Relaxed structures: AuIn2

In AuIn2, every In atom was replaced by Cu, Ag, Sn or Sb. Each began in the structure of AuIn2, and the atoms and the lattice relaxed within its symmetry.

AuCu2 (Fm-3m), unstable to distortion according to a learned potential, relaxed in PBEsol:
{"group": "Fm-3m", "cell": {"a": 5.807}, "sites": [["Au", "4a", 0, 0, 0], ["Cu", "8c", 0.25, 0.25, 0.25]]}

AuAg2 (Fm-3m), unstable to distortion according to a learned potential, relaxed in PBEsol:
{"group": "Fm-3m", "cell": {"a": 6.249}, "sites": [["Ag", "8c", 0.25, 0.25, 0.25], ["Au", "4a", 0, 0, 0]]}

AuSn2 (Fm-3m), held on the lattice of AuIn2, relaxed in PBEsol:
{"group": "Fm-3m", "cell": {"a": 6.534}, "sites": [["Au", "4a", 0, 0, 0], ["Sn", "8c", 0.25, 0.25, 0.25]]}
